Cu2InScO4 (R-3m)

This crystal was built from Cu2InAlO4 (R-3m; itself made from CuInO2 by substitution) by replacing Al by Sc.

VASP relaxed the cell in PBEsol, with PBE PAW potentials (O, Sc_sv, Cu, In_d), a 520 eV cutoff, Gaussian smearing of 0.02 eV. A copy was also relaxed with the machine-learned potential PET-OMat-S+D3(BJ).

Computing times, on virtual CPUs of a shared Intel Xeon server
Method | k-points | One run
PBEsol (VASP) | 9×9×9 | 3.4 min on 1 CPU
PET-OMat-S+D3(BJ) | n/a | under 1 s on 1 CPU
One run is the wall time to compute the 8-atom cell from scratch, at fixed geometry with those k-points, plus any analysis of its bands, orbitals and charges, which differs between methods.

Property | PBEsol | PET-OMat-S+D3(BJ)
Band gap (eV) | 0.75 | n/a
Formation energy (eV/atom) | −1.810 | n/a
Volume per atom (Å³) | 13.13 | 13.31
Bulk modulus (GPa) | 141 | 134
Harmonic-mean electron mass (m_e) | 0.487 | n/a
Shear modulus (GPa) | 42 | 39
Debye temperature from elasticity (K) | 389 | 377
Highest TO phonon at Γ (cm⁻¹) | 731 | 725

In PBEsol the gap is indirect; the valence edge is mainly Cu d; the conduction edge is mainly In s, Cu d and O s.

At 0 K, PBEsol finds no imaginary vibration at the zone centre.

{"space_group": "R-3m (No. 166, hexagonal axes)", "abc_angstrom": [3.256, 3.256, 34.328], "angles": [90, 90, 120], "sites": [["O", "6c", 0, 0, 0.3016], ["O", "6c", 0, 0, 0.1955], ["Sc", "3b", 0, 0, 0.5], ["Cu", "6c", 0, 0, 0.2483], ["In", "3a", 0, 0, 0]]}

Sc has 6 O at 2.13 Å; In has 6 O at 2.17 Å.